Monoclinic Y8Co3IrPd2 from first principles

This crystal was derived from Y4Ir2Pd (R-3m) by replacing 75% of the Ir by Co in an ordered pattern.

How was it computed?
The geometry is from r2SCAN (500 eV cutoff) under symmetry constraints. Values from the hybrid HSE06 and PBEsol follow a separate relaxation.

Computing times, on virtual CPUs of a shared AMD EPYC server
Method | k-points | One run
r2SCAN | 7×4×4 | 3.2 min on 1 CPU
PBEsol | 7×4×4 | 2 min on 1 CPU
r2SCAN (second run) | 7×4×4 | 6.4 min on 2 CPUs
HISS | 7×4×4 | 2 min on 8 CPUs
HSE06 | 7×4×4 | 1.8 min on 8 CPUs
One run is the wall time to compute the 14-atom cell from scratch, at fixed geometry with those k-points, plus any analysis of its bands, orbitals and charges, which differs between methods.

The properties listed below are for a state with no moment on Co. HSE06 tends to make a metal's bands too wide and its moments too large, so a GGA is often nearer to measurement. The density of states is a broadened average over interpolated bands, and can be 20% or more from the value at the Fermi level itself.

What does the calculation predict?
Property | Method and value
Formation energy (eV/atom) | r2SCAN gives −0.389, HSE06 gives −0.373, PBEsol gives −0.413
Volume per atom (Å³) | r2SCAN gives 21.97, HSE06 gives 21.93, PBEsol gives 21.29
Density of states within 0.4 eV of E_F (states/eV per atom) | r2SCAN gives 0.54, HSE06 gives 0.43, PBEsol gives 0.60

It has no band gap in r2SCAN. It has none in HISS or HSE06 either.

What is known of its stability?
At 0 K, the machine-learned potential PET-OMat-S finds no imaginary vibration in a supercell of 28 atoms.

Where are the atoms?
The crystal is monoclinic (Pm). Its primitive cell in fractional coordinates:
a, b, c = 4.774, 8.264, 8.27 Å; α, β, γ = 109.5°, 90°, 90°
Y 0 0.3849 0.1265
Y 0.5 0.3855 0.6306
Y 0.5 0.6202 0.3734
Y 0 0.6169 0.8719
Y 0.5 0.1345 0.8753
Y 0 0.1338 0.3813
Y 0 0.8625 0.6217
Y 0.5 0.8618 0.1195
Pd 0 0.998 0.9979
Pd 0.5 0.9988 0.501
Co 0 0.7551 0.2512
Co 0.5 0.7542 0.7515
Co 0 0.245 0.7486
Ir 0.5 0.2488 0.2497